Relaxed structures: CrVO4

Biaxial strain was applied to CrVO4 in the (100) plane. Positive strain is tensile. The atoms and the rest of the lattice relaxed, so that the only stress is the imposed one.

CrVO4 (P-421m), spin-polarized, relaxed in PBE (GPAW):
{"group": "P-42_1m", "cell": {"a": 4.553, "c": 5.75}, "sites": [["Cr", "2c", 0, 0.5, 0.6251], ["O", "4e", 0.1947, 0.3053, 0.8811], ["O", "4e", 0.1986, 0.3014, 0.3665], ["V", "2c", 0, 0.5, 0.1317]]}

CrVO4 (P-421m), -2.4% biaxial strain in the (100) plane, spin-polarized, relaxed in PBE (GPAW):
{"group": "P2_12_12", "cell": {"a": 4.444, "b": 4.683, "c": 5.612}, "sites": [["Cr", "2b", 0, 0.5, 0.624], ["O", "4c", 0.2093, 0.6837, 0.8806], ["O", "4c", 0.2136, 0.6881, 0.3673], ["V", "2b", 0, 0.5, 0.1316]]}

CrVO4 (P-421m), -1.2% biaxial strain in the (100) plane, spin-polarized, relaxed in PBE (GPAW):
{"group": "P2_12_12", "cell": {"a": 4.499, "b": 4.621, "c": 5.681}, "sites": [["Cr", "2b", 0, 0.5, 0.6245], ["O", "4c", 0.2018, 0.689, 0.8808], ["O", "4c", 0.206, 0.6933, 0.3668], ["V", "2b", 0, 0.5, 0.1317]]}

CrVO4 (P-421m), +1.2% biaxial strain in the (100) plane, spin-polarized, relaxed in PBE (GPAW):
{"group": "P2_12_12", "cell": {"a": 4.484, "b": 4.608, "c": 5.819}, "sites": [["Cr", "2b", 0, 0.5, 0.6258], ["O", "4c", 0.1997, 0.3112, 0.8812], ["O", "4c", 0.2031, 0.3075, 0.3663], ["V", "2b", 0, 0.5, 0.1319]]}

CrVO4 (P-421m), +2.4% biaxial strain in the (100) plane, spin-polarized, relaxed in PBE (GPAW):
{"group": "P2_12_12", "cell": {"a": 4.417, "b": 4.662, "c": 5.888}, "sites": [["Cr", "2b", 0, 0.5, 0.6267], ["O", "4c", 0.2035, 0.3155, 0.8814], ["O", "4c", 0.2063, 0.3121, 0.3661], ["V", "2b", 0, 0.5, 0.1322]]}

CrVO4 (P-421m), +2.4% biaxial strain in the (100) plane, other dimensions held, spin-polarized, relaxed in PBE (GPAW):
{"group": "P2_12_12", "cell": {"a": 4.553, "b": 4.662, "c": 5.888}, "sites": [["Cr", "2b", 0, 0.5, 0.6273], ["O", "4c", 0.1959, 0.311, 0.8826], ["O", "4c", 0.199, 0.3077, 0.3646], ["V", "2b", 0, 0.5, 0.1315]]}
